Relaxed structures: Co2CuAl

In Co2CuAl, every Cu atom was replaced by Ni, Rh or Ag. Each began in the structure of Co2CuAl, and the atoms and the lattice relaxed within its symmetry.

Co2CuAl (P4/mmm), spin-polarized, relaxed in HSE06 (doubtful):
{"group": "P4/mmm", "cell": {"a": 3.522, "c": 3.947}, "sites": [["Al", "1a", 0, 0, 0], ["Co", "2e", 0, 0.5, 0.5], ["Cu", "1c", 0.5, 0.5, 0]]}

Co2NiAl (P4/mmm), spin-polarized, relaxed in PBEsol:
{"group": "P4/mmm", "cell": {"a": 3.448, "c": 3.69}, "sites": [["Al", "1a", 0, 0, 0], ["Co", "2e", 0, 0.5, 0.5], ["Ni", "1c", 0.5, 0.5, 0]]}

Co2RhAl (P4/mmm), spin-polarized, unstable to distortion according to a learned potential, relaxed in PBEsol:
{"group": "P4/mmm", "cell": {"a": 3.505, "c": 3.926}, "sites": [["Al", "1a", 0, 0, 0], ["Co", "2e", 0, 0.5, 0.5], ["Rh", "1c", 0.5, 0.5, 0]]}

Co2RhAl (P4/mmm), spin-polarized, unstable to distortion according to a learned potential, relaxed in HSE06:
{"group": "P4/mmm", "cell": {"a": 3.531, "c": 4.157}, "sites": [["Al", "1a", 0, 0, 0], ["Co", "2e", 0, 0.5, 0.5], ["Rh", "1c", 0.5, 0.5, 0]]}

Co2AgAl (P4/mmm), spin-polarized, relaxed in HSE06 (doubtful):
{"group": "P4/mmm", "cell": {"a": 3.675, "c": 4.09}, "sites": [["Ag", "1c", 0.5, 0.5, 0], ["Al", "1a", 0, 0, 0], ["Co", "2e", 0, 0.5, 0.5]]}

Co2AgAl (P4/mmm), held on the lattice of Co2CuAl, spin-polarized, relaxed in PBEsol:
{"group": "P4/mmm", "cell": {"a": 3.574, "c": 3.491}, "sites": [["Ag", "1c", 0.5, 0.5, 0], ["Al", "1a", 0, 0, 0], ["Co", "2e", 0, 0.5, 0.5]]}

Co2AgAl (P4/mmm), held on the lattice of Co2CuAl, spin-polarized, relaxed in HSE06 (doubtful):
{"group": "P4/mmm", "cell": {"a": 3.522, "c": 3.947}, "sites": [["Ag", "1c", 0.5, 0.5, 0], ["Al", "1a", 0, 0, 0], ["Co", "2e", 0, 0.5, 0.5]]}
